Relaxed structures: NbW2MoCo8

One point defect at a time was put into NbW2MoCo8: Mo-on-W antisite (next to 12 Co, 1 Nb and 3 W); W vacancy (next to 12 Co, 1 Mo and 3 W); Mo-on-W antisite (next to 12 Co, 1 Mo and 3 W). The perfect cell has 36 atoms. Its lattice was held, and the atoms relaxed.

NbW2MoCo8 (P3m1), relaxed in r2SCAN:
{"group": "P3m1", "cell": {"a": 4.65, "c": 7.61}, "sites": [["Co", "1a", 0, 0, 0.5008], ["Co", "1a", 0, 0, 0.9989], ["Co", "3d", 0.1678, 0.3356, 0.2491], ["Co", "3d", 0.3368, 0.1684, 0.7525], ["Mo", "1c", "2/3", "1/3", 0.4209], ["Nb", "1b", "1/3", "2/3", 0.5693], ["W", "1b", "1/3", "2/3", 0.9391], ["W", "1c", "2/3", "1/3", 0.0659]]}

NbW2MoCo8 (P3m1), relaxed in PBEsol:
{"group": "P3m1", "cell": {"a": 4.635, "c": 7.581}, "sites": [["Co", "1a", 0, 0, 0.0009], ["Co", "1a", 0, 0, 0.4992], ["Co", "3d", 0.168, 0.336, 0.7508], ["Co", "3d", 0.3372, 0.1686, 0.2479], ["Mo", "1c", "2/3", "1/3", 0.5765], ["Nb", "1b", "1/3", "2/3", 0.4319], ["W", "1b", "1/3", "2/3", 0.0612], ["W", "1c", "2/3", "1/3", 0.934]]}

A neutral Mo-on-W antisite (next to 12 Co, 1 Nb and 3 W) in NbW2MoCo8 (P3m1), 36-atom cell, relaxed in r2SCAN:
{"group": "P31m", "cell": {"a": 8.054, "c": 7.61}, "sites": [["Co", "3c", 0, 0.1655, 0.2498], ["Co", "3c", 0, 0.3332, 0.5008], ["Co", "3c", 0, 0.3341, 0.999], ["Co", "3c", 0, 0.5018, 0.7526], ["Co", "6d", 0.1654, 0.8312, 0.7523], ["Co", "6d", 0.1677, 0.5013, 0.2491], ["Mo", "1a", 0, 0, 0.9387], ["Mo", "3c", 0, 0.6666, 0.4206], ["Nb", "1a", 0, 0, 0.5711], ["Nb", "2b", "1/3", "2/3", 0.5691], ["W", "2b", "1/3", "2/3", 0.9395], ["W", "3c", 0, 0.6679, 0.0655]]}

A neutral Mo-on-W antisite (next to 12 Co, 1 Nb and 3 W) in NbW2MoCo8 (P3m1), 36-atom cell, relaxed in PBEsol:
{"group": "P31m", "cell": {"a": 8.028, "c": 7.581}, "sites": [["Co", "3c", 0, 0.498, 0.2478], ["Co", "3c", 0, 0.6661, 0.0009], ["Co", "3c", 0, 0.6668, 0.4992], ["Co", "3c", 0, 0.8347, 0.7503], ["Co", "6d", 0.1651, 0.334, 0.2481], ["Co", "6d", 0.1679, 0.6665, 0.7509], ["Mo", "1a", 0, 0, 0.0615], ["Mo", "3c", 0, 0.3334, 0.5769], ["Nb", "1a", 0, 0, 0.4301], ["Nb", "2b", "1/3", "2/3", 0.4321], ["W", "2b", "1/3", "2/3", 0.0607], ["W", "3c", 0, 0.3321, 0.9345]]}

A neutral W vacancy (next to 12 Co, 1 Mo and 3 W) in NbW2MoCo8 (P3m1), 36-atom cell, spin-polarized, relaxed in r2SCAN (doubtful: the cells may be in different spin or electronic states, so their differences needn't come from the stated change):
{"group": "P31m", "cell": {"a": 8.054, "c": 7.61}, "sites": [["Co", "3c", 0, 0.4956, 0.2489], ["Co", "3c", 0, 0.6658, 0.5003], ["Co", "3c", 0, 0.668, 0.0003], ["Co", "3c", 0, 0.8391, 0.7549], ["Co", "6d", 0.1627, 0.3302, 0.246], ["Co", "6d", 0.1703, 0.6666, 0.7519], ["Mo", "1a", 0, 0, 0.4242], ["Mo", "2b", "1/3", "2/3", 0.4346], ["Nb", "3c", 0, 0.3314, 0.5616], ["W", "2b", "1/3", "2/3", 0.0598], ["W", "3c", 0, 0.3288, 0.9451]]}

A neutral W vacancy (next to 12 Co, 1 Mo and 3 W) in NbW2MoCo8 (P3m1), 36-atom cell, spin-polarized, relaxed in PBEsol:
{"group": "P31m", "cell": {"a": 8.028, "c": 7.581}, "sites": [["Co", "3c", 0, 0.1632, 0.2421], ["Co", "3c", 0, 0.3251, 0.4978], ["Co", "3c", 0, 0.3402, 0.0003], ["Co", "3c", 0, 0.5005, 0.7471], ["Co", "6d", 0.1651, 0.8311, 0.7521], ["Co", "6d", 0.1678, 0.5028, 0.2488], ["Mo", "1a", 0, 0, 0.602], ["Mo", "2b", "1/3", "2/3", 0.5828], ["Nb", "3c", 0, 0.6653, 0.4282], ["W", "2b", "1/3", "2/3", 0.9402], ["W", "3c", 0, 0.6763, 0.0555]]}

A neutral Mo-on-W antisite (next to 12 Co, 1 Mo and 3 W) in NbW2MoCo8 (P3m1), 36-atom cell, relaxed in r2SCAN:
{"group": "P31m", "cell": {"a": 8.054, "c": 7.61}, "sites": [["Co", "3c", 0, 0.4988, 0.2491], ["Co", "3c", 0, 0.6657, 0.9989], ["Co", "3c", 0, 0.6669, 0.5008], ["Co", "3c", 0, 0.835, 0.7522], ["Co", "6d", 0.1658, 0.3339, 0.2494], ["Co", "6d", 0.1683, 0.6664, 0.7525], ["Mo", "1a", 0, 0, 0.0666], ["Mo", "1a", 0, 0, 0.4189], ["Mo", "2b", "1/3", "2/3", 0.4208], ["Nb", "3c", 0, 0.3335, 0.5696], ["W", "2b", "1/3", "2/3", 0.0655], ["W", "3c", 0, 0.3322, 0.9396]]}

A neutral Mo-on-W antisite (next to 12 Co, 1 Mo and 3 W) in NbW2MoCo8 (P3m1), 36-atom cell, relaxed in PBEsol:
{"group": "P31m", "cell": {"a": 8.028, "c": 7.581}, "sites": [["Co", "3c", 0, 0.1648, 0.2482], ["Co", "3c", 0, 0.3331, 0.4992], ["Co", "3c", 0, 0.3341, 0.001], ["Co", "3c", 0, 0.5014, 0.7509], ["Co", "6d", 0.1656, 0.8318, 0.7507], ["Co", "6d", 0.1685, 0.502, 0.2479], ["Mo", "1a", 0, 0, 0.5785], ["Mo", "1a", 0, 0, 0.9334], ["Mo", "2b", "1/3", "2/3", 0.5766], ["Nb", "3c", 0, 0.6665, 0.4316], ["W", "2b", "1/3", "2/3", 0.9344], ["W", "3c", 0, 0.6679, 0.0607]]}
